Relaxed structures: In2Te5

A uniaxial stress strained In2Te5 along [010]. Positive strain is tensile. The atoms and the rest of the lattice relaxed, so that the only stress is the imposed one.

In2Te5 (C2/m), relaxed in HSE06+D3(BJ) (our DFT code):
{"group": "C2/m", "cell": {"a": 13.12, "b": 4.266, "c": 9.539, "beta": 123.62}, "sites": [["In", "4i", 0.1143, 0.5, 0.3992], ["Te", "2a", 0, 0, 0], ["Te", "4i", 0.1078, 0.5, 0.8984], ["Te", "4i", 0.1795, 0, 0.6272]]}

In2Te5 (C2/m), relaxed in LDA (SIESTA):
{"group": "C2/m", "cell": {"a": 13.032, "b": 4.316, "c": 9.42, "beta": 123.27}, "sites": [["In", "4i", 0.1136, 0.5, 0.399], ["Te", "2a", 0, 0, 0], ["Te", "4i", 0.1138, 0.5, 0.9], ["Te", "4i", 0.1788, 0, 0.63]]}

In2Te5 (C2/m), +0.75% uniaxial strain along [010], relaxed in r2SCAN+D3(BJ) (our DFT code):
{"group": "C2/m", "cell": {"a": 13.621, "b": 4.364, "c": 9.949, "beta": 124.32}, "sites": [["In", "4i", 0.1166, 0.5, 0.3985], ["Te", "2a", 0, 0, 0], ["Te", "4i", 0.0998, 0.5, 0.8953], ["Te", "4i", 0.179, 0, 0.6172]]}

In2Te5 (C2/m), +0.75% uniaxial strain along [010], relaxed in rVV10 (our DFT code):
{"group": "C2/m", "cell": {"a": 13.543, "b": 4.465, "c": 9.904, "beta": 123.56}, "sites": [["In", "4i", 0.1145, 0.5, 0.4011], ["Te", "2a", 0, 0, 0], ["Te", "4i", 0.1054, 0.5, 0.8973], ["Te", "4i", 0.179, 0, 0.6238]]}

In2Te5 (C2/m), +0.75% uniaxial strain along [010], relaxed in HSE06+D3(BJ) (our DFT code):
{"group": "C2/m", "cell": {"a": 13.1, "b": 4.296, "c": 9.498, "beta": 123.58}, "sites": [["In", "4i", 0.1144, 0.5, 0.3993], ["Te", "2a", 0, 0, 0], ["Te", "4i", 0.108, 0.5, 0.8993], ["Te", "4i", 0.1791, 0, 0.6267]]}

In2Te5 (C2/m), +0.75% uniaxial strain along [010], relaxed in LDA (SIESTA):
{"group": "C2/m", "cell": {"a": 13.003, "b": 4.349, "c": 9.371, "beta": 123.13}, "sites": [["In", "4i", 0.1137, 0.5, 0.3993], ["Te", "2a", 0, 0, 0], ["Te", "4i", 0.1139, 0.5, 0.9005], ["Te", "4i", 0.178, 0, 0.6294]]}

In2Te5 (C2/m), +1.5% uniaxial strain along [010], relaxed in r2SCAN+D3(BJ) (our DFT code):
{"group": "C2/m", "cell": {"a": 13.6, "b": 4.397, "c": 9.901, "beta": 124.22}, "sites": [["In", "4i", 0.1168, 0.5, 0.3989], ["Te", "2a", 0, 0, 0], ["Te", "4i", 0.0998, 0.5, 0.8957], ["Te", "4i", 0.1786, 0, 0.6169]]}

In2Te5 (C2/m), +1.5% uniaxial strain along [010], relaxed in rVV10 (our DFT code):
{"group": "C2/m", "cell": {"a": 13.52, "b": 4.498, "c": 9.852, "beta": 123.44}, "sites": [["In", "4i", 0.1147, 0.5, 0.4014], ["Te", "2a", 0, 0, 0], ["Te", "4i", 0.1054, 0.5, 0.8977], ["Te", "4i", 0.1785, 0, 0.6235]]}

In2Te5 (C2/m), +1.5% uniaxial strain along [010], relaxed in HSE06+D3(BJ) (our DFT code):
{"group": "C2/m", "cell": {"a": 13.073, "b": 4.328, "c": 9.452, "beta": 123.43}, "sites": [["In", "4i", 0.1145, 0.5, 0.3998], ["Te", "2a", 0, 0, 0], ["Te", "4i", 0.1079, 0.5, 0.8995], ["Te", "4i", 0.1785, 0, 0.6263]]}

In2Te5 (C2/m), +1.5% uniaxial strain along [010], relaxed in LDA (SIESTA):
{"group": "C2/m", "cell": {"a": 12.969, "b": 4.382, "c": 9.328, "beta": 122.99}, "sites": [["In", "4i", 0.1137, 0.5, 0.3997], ["Te", "2a", 0, 0, 0], ["Te", "4i", 0.114, 0.5, 0.901], ["Te", "4i", 0.1774, 0, 0.629]]}

In2Te5 (C2/m), +2.25% uniaxial strain along [010], relaxed in r2SCAN+D3(BJ) (our DFT code):
{"group": "C2/m", "cell": {"a": 13.577, "b": 4.429, "c": 9.851, "beta": 124.1}, "sites": [["In", "4i", 0.1169, 0.5, 0.3993], ["Te", "2a", 0, 0, 0], ["Te", "4i", 0.0998, 0.5, 0.8961], ["Te", "4i", 0.1781, 0, 0.6166]]}

In2Te5 (C2/m), +2.25% uniaxial strain along [010], relaxed in rVV10 (our DFT code):
{"group": "C2/m", "cell": {"a": 13.496, "b": 4.532, "c": 9.801, "beta": 123.3}, "sites": [["In", "4i", 0.1149, 0.5, 0.4019], ["Te", "2a", 0, 0, 0], ["Te", "4i", 0.1054, 0.5, 0.8981], ["Te", "4i", 0.178, 0, 0.6232]]}

In2Te5 (C2/m), +2.25% uniaxial strain along [010], relaxed in HSE06+D3(BJ) (our DFT code):
{"group": "C2/m", "cell": {"a": 13.047, "b": 4.36, "c": 9.408, "beta": 123.3}, "sites": [["In", "4i", 0.1146, 0.5, 0.4001], ["Te", "2a", 0, 0, 0], ["Te", "4i", 0.1079, 0.5, 0.8999], ["Te", "4i", 0.178, 0, 0.6257]]}

In2Te5 (C2/m), +2.25% uniaxial strain along [010], relaxed in LDA (SIESTA):
{"group": "C2/m", "cell": {"a": 12.936, "b": 4.414, "c": 9.282, "beta": 122.83}, "sites": [["In", "4i", 0.1138, 0.5, 0.4], ["Te", "2a", 0, 0, 0], ["Te", "4i", 0.1141, 0.5, 0.9013], ["Te", "4i", 0.1767, 0, 0.6285]]}

In2Te5 (C2/m), +2.25% uniaxial strain along [010], other dimensions held, relaxed in r2SCAN+D3(BJ) (our DFT code):
{"group": "C2/m", "cell": {"a": 13.641, "b": 4.429, "c": 9.998, "beta": 124.42}, "sites": [["In", "4i", 0.1168, 0.5, 0.3983], ["Te", "2a", 0, 0, 0], ["Te", "4i", 0.0987, 0.5, 0.8966], ["Te", "4i", 0.1774, 0, 0.6132]]}

In2Te5 (C2/m), +2.25% uniaxial strain along [010], other dimensions held, relaxed in rVV10 (our DFT code):
{"group": "C2/m", "cell": {"a": 13.565, "b": 4.532, "c": 9.955, "beta": 123.68}, "sites": [["In", "4i", 0.1147, 0.5, 0.4009], ["Te", "2a", 0, 0, 0], ["Te", "4i", 0.1044, 0.5, 0.8987], ["Te", "4i", 0.1774, 0, 0.6199]]}

In2Te5 (C2/m), +2.25% uniaxial strain along [010], other dimensions held, relaxed in HSE06+D3(BJ) (our DFT code):
{"group": "C2/m", "cell": {"a": 13.124, "b": 4.36, "c": 9.542, "beta": 123.68}, "sites": [["In", "4i", 0.1146, 0.5, 0.3998], ["Te", "2a", 0, 0, 0], ["Te", "4i", 0.1067, 0.5, 0.9001], ["Te", "4i", 0.1781, 0, 0.6235]]}

In2Te5 (C2/m), +2.25% uniaxial strain along [010], other dimensions held, relaxed in LDA (SIESTA):
{"group": "C2/m", "cell": {"a": 13.031, "b": 4.414, "c": 9.421, "beta": 123.29}, "sites": [["In", "4i", 0.1139, 0.5, 0.3999], ["Te", "2a", 0, 0, 0], ["Te", "4i", 0.1127, 0.5, 0.9017], ["Te", "4i", 0.1773, 0, 0.6265]]}
